AlGa3S4I4 (Cm)

AlGa3S4I4 was built from GaSI (Pmn21) by replacing 25% of the Ga by Al in an ordered pattern.

Method
We optimised the atoms and lattice with plane-wave r2SCAN+D3(BJ) in our DFT code, keeping the symmetry. For comparison we relaxed it with the hybrid HSE06+D3(BJ) (our DFT code) and rVV10 (our DFT code).

Computing times, on virtual CPUs of a shared AMD EPYC server
Method | k-points | One run
r2SCAN+D3(BJ) (our DFT code) | 5×5×3 | 90 s on 1 CPU
rVV10 (our DFT code) | 5×5×3 | 84 s on 1 CPU
LAK (VASP) | 5×5×3 | not given
DD-PBE0 (VASP) | 3×3×2 | not given
HSE06+D3(BJ) (our DFT code) | 3×3×2 | 57 s on 2 CPUs
One run is the wall time to compute the 12-atom cell from scratch, at fixed geometry with those k-points, plus any analysis of its bands, orbitals and charges, which differs between methods. One run of DD-PBE0 (VASP) leaves out the run for its permittivity. Semilocal runs correct the energies, forces and stresses of HSE06+D3(BJ) (our DFT code) for a coarse k-mesh, and a single run's time leaves them out.

Spin-orbit coupling is left out of the properties listed below, though the crystal holds I. The formation energy's elemental references include the I2 molecule and the S8 molecule. HSE06+D3(BJ) (our DFT code): In tests on layered crystals, this functional made a layer's own lattice about 1% too small, and put the layers about 3% too close. The HSE06+D3(BJ) k-mesh is coarse, which can put its gap about 0.05 eV off.

Structure
The crystal is monoclinic (Cm). Its primitive cell in extended XYZ format, in Å:
12
Lattice="-3.8175 0.0095 -5.1451 3.8175 0.0095 -5.1451 0 -9.0215 0.0154" pbc="T T T"
S 0 -0.925 -6.333
S 0 -0.91 -1.185
S -1.918 -8.086 -3.764
S 1.918 -8.086 -3.764
Al 0 -7.996 -10.23
Ga 0 -7.987 -5.115
Ga 1.911 -1.001 -7.69
Ga -1.911 -1.001 -7.69
I 0 -5.805 -6.29
I 0 -5.845 -1.115
I -1.908 -3.187 -3.728
I 1.908 -3.187 -3.728

Properties
Property | r2SCAN+D3(BJ) | HSE06+D3(BJ) | rVV10
Band gap (eV) | 1.57 | 2.12 | 0.77
Formation energy (eV/atom) | −0.935 | −0.979 | −0.886
Volume per atom (Å³) | 29.53 | 28.03 | 29.61
Bulk modulus (GPa) | 19 | 22 | 21
Harmonic-mean electron mass (m_e) | n/a | n/a | 0.278
Harmonic-mean hole mass (m_e) | 0.79 | 0.72 | 0.78

In r2SCAN+D3(BJ) the gap is indirect; the valence edge is mainly I p. BEEF-vdW in the program VASP disagrees on the harmonic-mean electron mass, giving 0.428 m_e.

Stability
At 0 K, rVV10 finds no imaginary vibration at the zone centre.